Relaxed structures: Sr2NbSnO6

In Sr2NbSnO6, every Nb atom was replaced by Ti or Zr. Each began in the structure of Sr2NbSnO6, and the atoms and the lattice relaxed within its symmetry.

Sr2NbSnO6 (P4/mmm), unstable to distortion according to a learned potential, relaxed in optB88-vdW+U (VASP):
{"group": "P4/mmm", "cell": {"a": 4.098, "c": 8.252}, "sites": [["Nb", "1a", 0, 0, 0], ["O", "2e", 0, 0.5, 0.5], ["O", "2f", 0, 0.5, 0], ["O", "2g", 0, 0, 0.2469], ["Sn", "1b", 0, 0, 0.5], ["Sr", "2h", 0.5, 0.5, 0.2522]]}

Sr2TiSnO6 (P4/mmm), unstable to distortion according to a learned potential, relaxed in optB88-vdW+U (VASP):
{"group": "P4/mmm", "cell": {"a": 4.029, "c": 8.032}, "sites": [["O", "2e", 0, 0.5, 0.5], ["O", "2f", 0, 0.5, 0], ["O", "2g", 0, 0, 0.2425], ["Sn", "1b", 0, 0, 0.5], ["Sr", "2h", 0.5, 0.5, 0.242], ["Ti", "1a", 0, 0, 0]]}

Sr2TiSnO6 (P4/mmm), unstable to distortion according to a learned potential, relaxed in WC (SIESTA):
{"group": "P4/mmm", "cell": {"a": 4.005, "c": 7.963}, "sites": [["O", "2e", 0, 0.5, 0.5], ["O", "2f", 0, 0.5, 0], ["O", "2g", 0, 0, 0.24], ["Sn", "1b", 0, 0, 0.5], ["Sr", "2h", 0.5, 0.5, 0.2405], ["Ti", "1a", 0, 0, 0]]}

Sr2ZrSnO6 (P4/mmm), unstable to distortion according to a learned potential, relaxed in optB88-vdW+U (VASP):
{"group": "P4/mmm", "cell": {"a": 4.139, "c": 8.216}, "sites": [["O", "2e", 0, 0.5, 0.5], ["O", "2f", 0, 0.5, 0], ["O", "2g", 0, 0, 0.2526], ["Sn", "1b", 0, 0, 0.5], ["Sr", "2h", 0.5, 0.5, 0.2549], ["Zr", "1a", 0, 0, 0]]}
